Relaxed structures from a DFT study of Ru on Si's site in Si (Fd-3m)

They can include metastable forms and reference structures, such as a clean host or a free molecule. Learned potentials proposed many of the starting structures, and made any amorphous part.

A periodic cell (RuSi53, charge -2), relaxed in DD-RSH-CAM:
54
Lattice="8.1665 -8.1665 0 8.1665 0 8.1665 0 -8.1665 8.1665" pbc="T T T"
Si 7.644 -6.308 1.86
Si 1.863 -0.514 1.858
Si 4.766 -3.4 1.995
Si 8.884 -10.153 3.337
Si 6.178 -7.449 3.34
Si 3.416 -4.748 3.405
Si 7.481 -8.853 4.717
Si 4.789 -6.138 4.728
Si 10.209 -6.124 4.725
Si 2.024 -3.38 4.731
Si 7.508 -3.412 4.749
Si 4.75 -0.661 4.746
Si 6.139 -10.196 6.132
Si 11.566 -10.209 6.114
Si 8.842 -7.489 6.101
Si 6.125 -4.767 6.113
Si 8.916 -12.925 6.163
Si 3.419 -7.417 6.158
Si 7.496 -11.577 7.477
Si 4.758 -8.839 7.477
Si 10.202 -8.843 7.478
Si 7.49 -6.129 7.48
Si 12.932 -6.13 7.481
Si 4.76 -3.408 7.466
Si 10.202 -3.398 7.481
Si 2.174 -6.009 7.577
Si 7.403 -0.747 7.681
Ru 8.873 -15.622 8.525
Si 6.174 -12.981 8.851
Si 11.643 -12.859 8.878
Si 14.212 -10.285 8.873
Si 3.352 -10.157 8.851
Si 8.849 -10.21 8.862
Si 6.124 -7.486 8.862
Si 11.568 -7.492 8.864
Si 8.842 -4.762 8.864
Si 10.21 -11.571 10.23
Si 12.928 -8.857 10.232
Si 7.49 -8.844 10.228
Si 4.765 -6.124 10.23
Si 10.204 -6.128 10.226
Si 7.475 -3.404 10.232
Si 11.511 -15.692 11.509
Si 8.807 -12.991 11.509
Si 14.308 -12.954 11.616
Si 6.111 -10.221 11.578
Si 11.544 -10.191 11.614
Si 8.848 -7.487 11.622
Si 12.929 -11.569 12.945
Si 10.2 -8.835 13.011
Si 7.496 -6.136 13.01
Si 11.553 -12.945 14.297
Si 14.299 -15.713 14.357
Si 8.786 -10.189 14.363
